Relaxed structures: SrLaCo

Films of SrLaCo with (001) faces were cut to different thicknesses. Each has the bulk's composition, and bare surfaces. Indices refer to the conventional cell of the ordered crystal (Cmcm). The in-plane lattice was held at the bulk's, and all atoms relaxed.

SrLaCo (Cmcm), relaxed in vdW-DF2 (SIESTA) (doubtful: it relaxed to a cell whose proportions differ from the given one's by over 8%):
{"group": "Cmcm", "cell": {"a": 4.135, "b": 23.212, "c": 4.12}, "sites": [["Co", "4c", 0, 0.0268, 0.25], ["La", "4c", 0, 0.4309, 0.25], ["Sr", "4c", 0, 0.1872, 0.25]]}

The (001) surface of SrLaCo (Cmcm), 3.9 Å film, relaxed in r2SCAN (our DFT code):
6
Lattice="12.7275 0.0444 0 -0.6531 3.9805 0 0 0 14.9655" pbc="T T F"
La 0.112 2.062 5.736
Co 1.012 0.166 7.161
Sr 3.811 0.625 7.44
Sr 8.264 3.4 7.525
Co 11.062 3.859 7.804
La 11.963 1.963 9.23

The (001) surface of SrLaCo (Cmcm), 3.9 Å film, relaxed in PBEsol (our DFT code):
6
Lattice="12.0931 0 0 -0.634 3.8643 0 0 0 14.9655" pbc="T T F"
La 0.082 1.998 5.735
Co 1.026 0.168 7.186
Sr 3.742 0.614 7.434
Sr 7.717 3.25 7.532
Co 10.433 3.696 7.78
La 11.377 1.867 9.231

The (001) surface of SrLaCo (Cmcm), 5.9 Å film, relaxed in r2SCAN (our DFT code):
9
Lattice="12.7275 0.0444 0 -0.6531 3.9805 0 0 0 16.9311" pbc="T T F"
Sr 9.413 3.588 4.937
La 0.332 2.098 6.605
Co 11.062 3.859 7.32
Co 1.017 0.167 8.466
Sr 3.949 0.648 8.466
La 9.844 1.615 8.466
Co 11.062 3.859 9.612
La 0.332 2.098 10.326
Sr 9.413 3.588 11.994

The (001) surface of SrLaCo (Cmcm), 5.9 Å film, relaxed in PBEsol (our DFT code):
9
Lattice="12.0931 0 0 -0.634 3.8643 0 0 0 16.9311" pbc="T T F"
Sr 8.814 3.43 5.025
La 0.355 2.042 6.63
Co 10.462 3.701 7.313
Co 1.065 0.175 8.466
Sr 3.979 0.653 8.466
La 9.235 1.515 8.466
Co 10.462 3.701 9.618
La 0.355 2.042 10.301
Sr 8.814 3.43 11.906

The (001) surface of SrLaCo (Cmcm), 7.9 Å film, relaxed in r2SCAN (our DFT code):
12
Lattice="12.7275 0.0444 0 -0.6531 3.9805 0 0 0 18.8966" pbc="T T F"
Sr 8.751 3.48 5.634
La 0.072 2.056 7.045
Sr 5.504 0.903 7.67
Co 10.867 3.827 7.832
Co 0.949 0.156 8.79
La 9.735 1.597 8.927
La 2.34 2.428 9.97
Co 11.126 3.869 10.107
Co 1.207 0.198 11.064
Sr 6.57 3.122 11.227
La 12.003 1.969 11.851
Sr 3.323 0.545 13.262

The (001) surface of SrLaCo (Cmcm), 7.9 Å film, relaxed in PBEsol (our DFT code):
12
Lattice="12.0931 0 0 -0.634 3.8643 0 0 0 18.8966" pbc="T T F"
Sr 8.358 3.355 5.481
La 0.15 2.009 7.296
Sr 5.015 0.823 7.63
Co 10.202 3.658 7.779
La 9.003 1.477 8.697
Co 1.025 0.168 8.824
Co 10.434 3.696 10.073
La 2.456 2.387 10.2
Co 1.257 0.206 11.118
Sr 6.444 3.041 11.266
La 11.309 1.855 11.601
Sr 3.101 0.509 13.415

The (001) surface of SrLaCo (Cmcm), 9.8 Å film, relaxed in vdW-DF2 (SIESTA):
15
Lattice="11.7882 -0.1611 0 -0.6695 4.0805 0 0 0 20.8621" pbc="T T F"
Sr 7.8 3.375 5.866
La 0.453 2.17 6.617
Sr 4.291 0.704 7.545
Co 10.238 3.775 7.759
Co 1.373 0.225 8.438
La 9.337 1.532 8.78
La 1.533 2.347 10.431
Sr 5.947 3.071 10.431
Co 10.806 3.868 10.431
La 9.337 1.532 12.082
Co 1.373 0.225 12.424
Co 10.238 3.775 13.103
Sr 4.291 0.704 13.317
La 0.453 2.17 14.245
Sr 7.8 3.375 14.996
